Relaxed structures: GeSi3

In GeSi3, a fraction x of the Ge atoms was replaced by C. Every composition used one cell of 8 atoms with 2 of these sites, and the atoms and the lattice relaxed.

GeSi3 (Cmme), relaxed in r2SCAN (VASP):
{"group": "Cmme", "cell": {"a": 3.878, "b": 9.452, "c": 9.556}, "sites": [["Ge", "4g", 0, 0.25, 0.4244], ["Si", "4g", 0, 0.25, 0.0696], ["Si", "8m", 0, 0.07, 0.2433]]}

GeSi3 (Cmme), relaxed in PBEsol (VASP):
{"group": "Cmme", "cell": {"a": 3.875, "b": 9.448, "c": 9.55}, "sites": [["Ge", "4g", 0, 0.25, 0.4244], ["Si", "4g", 0, 0.25, 0.0696], ["Si", "8m", 0, 0.0701, 0.2432]]}

GeCSi6 (Cmm2), relaxed in r2SCAN (VASP):
{"group": "Cmm2", "cell": {"a": 3.683, "b": 9.043, "c": 9.013}, "sites": [["C", "2b", 0, 0.5, 0.4189], ["Ge", "2a", 0, 0, 0.537], ["Si", "2a", 0, 0, 0.9264], ["Si", "2b", 0, 0.5, 0.0793], ["Si", "4e", 0, 0.1769, 0.7355], ["Si", "4e", 0, 0.3315, 0.2838]]}

GeCSi6 (Cmm2), relaxed in PBEsol (VASP):
{"group": "Cmm2", "cell": {"a": 3.675, "b": 9.033, "c": 9.01}, "sites": [["C", "2b", 0, 0.5, 0.4194], ["Ge", "2a", 0, 0, 0.5351], ["Si", "2a", 0, 0, 0.9263], ["Si", "2b", 0, 0.5, 0.0801], ["Si", "4e", 0, 0.1762, 0.7346], ["Si", "4e", 0, 0.3317, 0.285]]}

CSi3 (Cmme), unstable to distortion according to a learned potential, relaxed in r2SCAN (VASP):
{"group": "Cmme", "cell": {"a": 3.552, "b": 8.775, "c": 8.446}, "sites": [["C", "4g", 0, 0.25, 0.448], ["Si", "4g", 0, 0.25, 0.0847], ["Si", "8m", 0, 0.0828, 0.3039]]}

CSi3 (Cmme), unstable to distortion according to a learned potential, relaxed in PBEsol (VASP):
{"group": "Cmme", "cell": {"a": 3.498, "b": 8.834, "c": 8.412}, "sites": [["C", "4g", 0, 0.25, 0.4525], ["Si", "4g", 0, 0.25, 0.0875], ["Si", "8m", 0, 0.0845, 0.3078]]}
